Relaxed structures: CuIn2

In CuIn2, every In atom was replaced by Al or Sn. Each began in the structure of CuIn2, and the atoms and the lattice relaxed within its symmetry.

CuIn2 (Cmmm), unstable to distortion according to a learned potential, relaxed in PBEsol (Quantum ESPRESSO):
{"group": "Cmmm", "cell": {"a": 4.282, "b": 13.134, "c": 4.198}, "sites": [["Cu", "4i", 0, 0.3077, 0], ["In", "2a", 0, 0, 0], ["In", "2c", 0, 0.5, 0.5], ["In", "4j", 0, 0.1728, 0.5]]}

CuAl2 (Cmmm), relaxed in PBEsol (Quantum ESPRESSO):
{"group": "Cmmm", "cell": {"a": 3.88, "b": 11.634, "c": 3.792}, "sites": [["Al", "2a", 0, 0, 0], ["Al", "2c", 0, 0.5, 0.5], ["Al", "4j", 0, 0.1714, 0.5], ["Cu", "4i", 0, 0.3331, 0]]}

CuSn2 (Cmmm), unstable to distortion according to a learned potential, relaxed in PBEsol (Quantum ESPRESSO):
{"group": "Cmmm", "cell": {"a": 4.315, "b": 14.604, "c": 4.111}, "sites": [["Cu", "4i", 0, 0.2953, 0], ["Sn", "2a", 0, 0, 0], ["Sn", "2c", 0, 0.5, 0.5], ["Sn", "4j", 0, 0.1718, 0.5]]}

CuSn2 (Cmmm), held on the lattice of CuIn2, relaxed in PBEsol (Quantum ESPRESSO) (doubtful):
{"group": "Cmmm", "cell": {"a": 4.288, "b": 13.099, "c": 4.202}, "sites": [["Cu", "4i", 0, 0.308, 0], ["Sn", "2a", 0, 0, 0], ["Sn", "2c", 0, 0.5, 0.5], ["Sn", "4j", 0, 0.1738, 0.5]]}
